Computed properties of InAuZrTe3 (P21/m)

The starting structure is a calculated one from the Alexandria database (agm005041944).

The geometry is from PBEsol (our DFT code, 420 eV cutoff) under symmetry constraints. Values from the machine-learned potential SevenNet-l3i5 follow a separate relaxation.

Computing times, on virtual CPUs of a shared AMD EPYC server
Method | k-points | One run
PBEsol (our DFT code) | 3×6×3 | 69 s on 1 CPU
r2SCAN (VASP) | 3×6×3 | not given
SevenNet-l3i5 | n/a | under 1 s on 1 CPU
One run is the wall time to compute the 12-atom cell from scratch, at fixed geometry with those k-points, plus any analysis of its bands, orbitals and charges, which differs between methods.

Property | PBEsol | SevenNet-l3i5
Formation energy (eV/atom) | −0.505 | −0.517
Volume per atom (Å³) | 27.57 | 29.37
Bulk modulus (GPa) | 34 | 23
Shear modulus (GPa) | 17 | 11
Debye temperature from elasticity (K) | 161 | 133
Highest TO phonon at Γ (cm⁻¹) | 213 | 182

It has no band gap in PBEsol.

At 0 K, PBEsol finds no imaginary vibration at the zone centre.

{"space_group": "P21/m (No. 11)", "abc_angstrom": [8.647, 4.065, 9.968], "angles": [90, 109.23, 90], "sites": [["Zr", "2e", 0.2932, 0.25, 0.3186], ["In", "2e", 0.7589, 0.25, 0.2426], ["Te", "2e", 0.0836, 0.75, 0.3773], ["Te", "2e", 0.4483, 0.25, 0.6331], ["Te", "2e", 0.2687, 0.25, 0.0284], ["Au", "2e", 0.0841, 0.75, 0.104]]}

In has 7 Te at 3.22 to 3.58 Å.